Relaxed structures: ZnTiO3

In ZnTiO3, one Zn atom in 8 was replaced by Mg, Ru or Pd. All runs used one cell of 40 atoms, in which the atoms and the lattice relaxed.

ZnTiO3 (R-3), relaxed in r2SCAN+D3(BJ):
{"group": "R-3", "cell": {"a": 5.058, "c": 13.808}, "sites": [["O", "18f", 0.0167, 0.3702, 0.9207], ["Ti", "6c", 0, 0, 0.3542], ["Zn", "6c", 0, 0, 0.1395]]}

Mg substituting for Zn in ZnTiO3 (R-3), 1 in 8, relaxed in HSE06:
{"group": "R3", "cell": {"a": 10.128, "c": 13.913}, "sites": [["Mg", "3a", 0, 0, 0.1446], ["O", "9b", 0.0079, 0.1846, 0.0778], ["O", "9b", 0.008, 0.686, 0.078], ["O", "9b", 0.0114, 0.1591, 0.745], ["O", "9b", 0.019, 0.3448, 0.5883], ["O", "9b", 0.0193, 0.8449, 0.5881], ["O", "9b", 0.1549, 0.6744, 0.5878], ["O", "9b", 0.158, 0.1459, 0.254], ["O", "9b", 0.1745, 0.0192, 0.4118], ["Ti", "3a", 0, 0, 0.3545], ["Ti", "3a", 0, 0, 0.6465], ["Ti", "9b", 0.0003, 0.5005, 0.6466], ["Ti", "9b", 0.1661, 0.3342, 0.6869], ["Zn", "3a", 0, 0, 0.8611], ["Zn", "9b", 0.1664, 0.8328, 0.472], ["Zn", "9b", 0.1667, 0.8329, 0.1949]]}

Mg substituting for Zn in ZnTiO3 (R-3), 1 in 8, relaxed in PBEsol:
{"group": "R3", "cell": {"a": 10.117, "c": 13.835}, "sites": [["Mg", "3a", 0, 0, 0.1449], ["O", "9b", 0.0083, 0.6854, 0.0789], ["O", "9b", 0.0086, 0.1849, 0.0784], ["O", "9b", 0.01, 0.1584, 0.7457], ["O", "9b", 0.0182, 0.3435, 0.5874], ["O", "9b", 0.0187, 0.8437, 0.5873], ["O", "9b", 0.1563, 0.6749, 0.587], ["O", "9b", 0.1575, 0.1469, 0.2536], ["O", "9b", 0.1751, 0.0185, 0.4128], ["Ti", "3a", 0, 0, 0.3555], ["Ti", "3a", 0, 0, 0.6458], ["Ti", "9b", 0.0003, 0.5004, 0.646], ["Ti", "9b", 0.166, 0.3339, 0.6874], ["Zn", "3a", 0, 0, 0.8603], ["Zn", "9b", 0.1665, 0.8328, 0.4726], ["Zn", "9b", 0.1667, 0.8329, 0.1942]]}

Mg substituting for Zn in ZnTiO3 (R-3), 1 in 8, relaxed in r2SCAN:
{"group": "R3", "cell": {"a": 10.137, "c": 13.88}, "sites": [["Mg", "3a", 0, 0, 0.1452], ["O", "9b", 0.0082, 0.6852, 0.0788], ["O", "9b", 0.0084, 0.1843, 0.0785], ["O", "9b", 0.0102, 0.1586, 0.7457], ["O", "9b", 0.0182, 0.3437, 0.5875], ["O", "9b", 0.0186, 0.8438, 0.5873], ["O", "9b", 0.1561, 0.6748, 0.587], ["O", "9b", 0.1576, 0.1469, 0.2535], ["O", "9b", 0.1749, 0.0184, 0.4127], ["Ti", "3a", 0, 0, 0.3555], ["Ti", "3a", 0, 0, 0.6456], ["Ti", "9b", 0.0003, 0.5005, 0.6458], ["Ti", "9b", 0.1661, 0.3341, 0.6877], ["Zn", "3a", 0, 0, 0.8602], ["Zn", "9b", 0.1664, 0.8328, 0.4728], ["Zn", "9b", 0.1668, 0.8329, 0.194]]}

Mg substituting for Zn in ZnTiO3 (R-3), 1 in 8, relaxed in r2SCAN+D3(BJ):
{"group": "R3", "cell": {"a": 10.11, "c": 13.814}, "sites": [["Mg", "3a", 0, 0, 0.1452], ["O", "9b", 0.0084, 0.6852, 0.079], ["O", "9b", 0.0086, 0.1842, 0.0786], ["O", "9b", 0.01, 0.1585, 0.7459], ["O", "9b", 0.0182, 0.3435, 0.5873], ["O", "9b", 0.0186, 0.8436, 0.5872], ["O", "9b", 0.1563, 0.6749, 0.5868], ["O", "9b", 0.1575, 0.1469, 0.2533], ["O", "9b", 0.1751, 0.0184, 0.4128], ["Ti", "3a", 0, 0, 0.3555], ["Ti", "3a", 0, 0, 0.6456], ["Ti", "9b", 0.0003, 0.5005, 0.6458], ["Ti", "9b", 0.1661, 0.3341, 0.6876], ["Zn", "3a", 0, 0, 0.8602], ["Zn", "9b", 0.1665, 0.8329, 0.4729], ["Zn", "9b", 0.1667, 0.8329, 0.1939]]}

Ru substituting for Zn in ZnTiO3 (R-3), 1 in 8, relaxed in HSE06:
{"group": "R3", "cell": {"a": 10.154, "c": 13.854}, "sites": [["O", "9b", 0.0079, 0.6841, 0.0774], ["O", "9b", 0.0089, 0.1838, 0.0781], ["O", "9b", 0.0117, 0.1596, 0.7454], ["O", "9b", 0.0184, 0.3452, 0.5886], ["O", "9b", 0.0218, 0.847, 0.5881], ["O", "9b", 0.1565, 0.6758, 0.5884], ["O", "9b", 0.1631, 0.154, 0.2522], ["O", "9b", 0.1744, 0.0202, 0.4105], ["Ru", "3a", 0, 0, 0.1574], ["Ti", "3a", 0, 0, 0.348], ["Ti", "3a", 0, 0, 0.6476], ["Ti", "9b", 0.003, 0.5013, 0.6473], ["Ti", "9b", 0.1671, 0.8322, 0.6874], ["Zn", "3a", 0, 0, 0.8624], ["Zn", "9b", 0.0006, 0.4994, 0.1378], ["Zn", "9b", 0.1697, 0.3406, 0.1938]]}

Ru substituting for Zn in ZnTiO3 (R-3), 1 in 8, relaxed in PBEsol:
{"group": "R3", "cell": {"a": 10.149, "c": 13.723}, "sites": [["O", "9b", 0.0066, 0.6578, 0.7442], ["O", "9b", 0.0099, 0.1811, 0.0806], ["O", "9b", 0.0107, 0.1594, 0.7468], ["O", "9b", 0.0174, 0.3439, 0.5885], ["O", "9b", 0.0221, 0.8467, 0.5874], ["O", "9b", 0.1587, 0.6774, 0.5882], ["O", "9b", 0.1641, 0.1549, 0.2482], ["O", "9b", 0.1746, 0.0194, 0.4107], ["Ru", "3a", 0, 0, 0.157], ["Ti", "3a", 0, 0, 0.3466], ["Ti", "3a", 0, 0, 0.6478], ["Ti", "9b", 0.0023, 0.5018, 0.6468], ["Ti", "9b", 0.1674, 0.8317, 0.6885], ["Zn", "3a", 0, 0, 0.8621], ["Zn", "9b", 0.0005, 0.4989, 0.1388], ["Zn", "9b", 0.1705, 0.3435, 0.1935]]}

Ru substituting for Zn in ZnTiO3 (R-3), 1 in 8, relaxed in r2SCAN:
{"group": "R3", "cell": {"a": 10.17, "c": 13.803}, "sites": [["O", "9b", 0.0078, 0.6582, 0.7447], ["O", "9b", 0.0094, 0.183, 0.0796], ["O", "9b", 0.0107, 0.1592, 0.7463], ["O", "9b", 0.0176, 0.3441, 0.5879], ["O", "9b", 0.0215, 0.8463, 0.5874], ["O", "9b", 0.1581, 0.6766, 0.588], ["O", "9b", 0.1637, 0.1555, 0.2505], ["O", "9b", 0.1747, 0.0193, 0.411], ["Ru", "3a", 0, 0, 0.1573], ["Ti", "3a", 0, 0, 0.3482], ["Ti", "3a", 0, 0, 0.6471], ["Ti", "9b", 0.0027, 0.5012, 0.6465], ["Ti", "9b", 0.1667, 0.8318, 0.6883], ["Zn", "3a", 0, 0, 0.8617], ["Zn", "9b", 0.0004, 0.4991, 0.1387], ["Zn", "9b", 0.1701, 0.342, 0.1931]]}

Ru substituting for Zn in ZnTiO3 (R-3), 1 in 8, relaxed in r2SCAN+D3(BJ):
{"group": "R3", "cell": {"a": 10.145, "c": 13.738}, "sites": [["O", "9b", 0.0076, 0.658, 0.7448], ["O", "9b", 0.0096, 0.183, 0.0798], ["O", "9b", 0.0105, 0.159, 0.7465], ["O", "9b", 0.0176, 0.3439, 0.5878], ["O", "9b", 0.0217, 0.8463, 0.5872], ["O", "9b", 0.1584, 0.6769, 0.5878], ["O", "9b", 0.1638, 0.156, 0.2504], ["O", "9b", 0.1747, 0.0192, 0.4111], ["Ru", "3a", 0, 0, 0.1572], ["Ti", "3a", 0, 0, 0.3479], ["Ti", "3a", 0, 0, 0.6472], ["Ti", "9b", 0.0028, 0.5013, 0.6465], ["Ti", "9b", 0.1668, 0.8318, 0.6884], ["Zn", "3a", 0, 0, 0.8616], ["Zn", "9b", 0.0005, 0.4991, 0.1387], ["Zn", "9b", 0.1703, 0.3424, 0.193]]}

Pd substituting for Zn in ZnTiO3 (R-3), 1 in 8, spin-polarized, relaxed in HSE06:
{"group": "R3", "cell": {"a": 10.162, "c": 14.002}, "sites": [["O", "9b", 0.0067, 0.6861, 0.0786], ["O", "9b", 0.0086, 0.1926, 0.0752], ["O", "9b", 0.0111, 0.1581, 0.7441], ["O", "9b", 0.0181, 0.3447, 0.5864], ["O", "9b", 0.0207, 0.8462, 0.5882], ["O", "9b", 0.1554, 0.6742, 0.5883], ["O", "9b", 0.1601, 0.1527, 0.2584], ["O", "9b", 0.1739, 0.019, 0.4127], ["Pd", "3a", 0, 0, 0.1483], ["Ti", "3a", 0, 0, 0.3564], ["Ti", "3a", 0, 0, 0.6472], ["Ti", "9b", 0.0013, 0.5017, 0.3521], ["Ti", "9b", 0.0021, 0.4994, 0.6465], ["Zn", "3a", 0, 0, 0.8615], ["Zn", "9b", 0.167, 0.3345, 0.4708], ["Zn", "9b", 0.1678, 0.8309, 0.1942]]}

Pd substituting for Zn in ZnTiO3 (R-3), 1 in 8, spin-polarized, relaxed in PBEsol:
{"group": "R3", "cell": {"a": 10.148, "c": 13.894}, "sites": [["O", "9b", 0.0078, 0.6853, 0.0793], ["O", "9b", 0.009, 0.1906, 0.0764], ["O", "9b", 0.01, 0.1578, 0.7452], ["O", "9b", 0.0175, 0.3433, 0.5858], ["O", "9b", 0.02, 0.845, 0.5874], ["O", "9b", 0.1568, 0.675, 0.5874], ["O", "9b", 0.1596, 0.1536, 0.2572], ["O", "9b", 0.1746, 0.0182, 0.4133], ["Pd", "3a", 0, 0, 0.1493], ["Ti", "3a", 0, 0, 0.3564], ["Ti", "3a", 0, 0, 0.6467], ["Ti", "9b", 0.0013, 0.5017, 0.3528], ["Ti", "9b", 0.0024, 0.4995, 0.6459], ["Zn", "3a", 0, 0, 0.8607], ["Zn", "9b", 0.1671, 0.3345, 0.4718], ["Zn", "9b", 0.1681, 0.8309, 0.1932]]}

Pd substituting for Zn in ZnTiO3 (R-3), 1 in 8, spin-polarized, relaxed in r2SCAN:
{"group": "R3", "cell": {"a": 10.173, "c": 13.962}, "sites": [["O", "9b", 0.0072, 0.6854, 0.0796], ["O", "9b", 0.009, 0.1926, 0.0761], ["O", "9b", 0.0099, 0.1576, 0.7449], ["O", "9b", 0.0174, 0.3435, 0.5855], ["O", "9b", 0.02, 0.8451, 0.5875], ["O", "9b", 0.1567, 0.6746, 0.5877], ["O", "9b", 0.1601, 0.154, 0.2579], ["O", "9b", 0.1742, 0.0181, 0.4134], ["Pd", "3a", 0, 0, 0.1483], ["Ti", "3a", 0, 0, 0.3571], ["Ti", "3a", 0, 0, 0.6464], ["Ti", "9b", 0.0016, 0.5021, 0.3529], ["Ti", "9b", 0.0022, 0.4992, 0.6456], ["Zn", "3a", 0, 0, 0.8606], ["Zn", "9b", 0.167, 0.3345, 0.4718], ["Zn", "9b", 0.1678, 0.8309, 0.1932]]}

Pd substituting for Zn in ZnTiO3 (R-3), 1 in 8, spin-polarized, relaxed in r2SCAN+D3(BJ):
{"group": "R3", "cell": {"a": 10.147, "c": 13.895}, "sites": [["O", "9b", 0.0074, 0.6854, 0.0797], ["O", "9b", 0.0091, 0.1926, 0.0765], ["O", "9b", 0.0097, 0.1574, 0.745], ["O", "9b", 0.0174, 0.3434, 0.5855], ["O", "9b", 0.02, 0.845, 0.5872], ["O", "9b", 0.157, 0.6749, 0.5875], ["O", "9b", 0.1599, 0.1543, 0.2577], ["O", "9b", 0.1743, 0.018, 0.4135], ["Pd", "3a", 0, 0, 0.1483], ["Ti", "3a", 0, 0, 0.3571], ["Ti", "3a", 0, 0, 0.6463], ["Ti", "9b", 0.0016, 0.5019, 0.3529], ["Ti", "9b", 0.0021, 0.4994, 0.6456], ["Zn", "3a", 0, 0, 0.8604], ["Zn", "9b", 0.1672, 0.3345, 0.4718], ["Zn", "9b", 0.1681, 0.831, 0.1931]]}
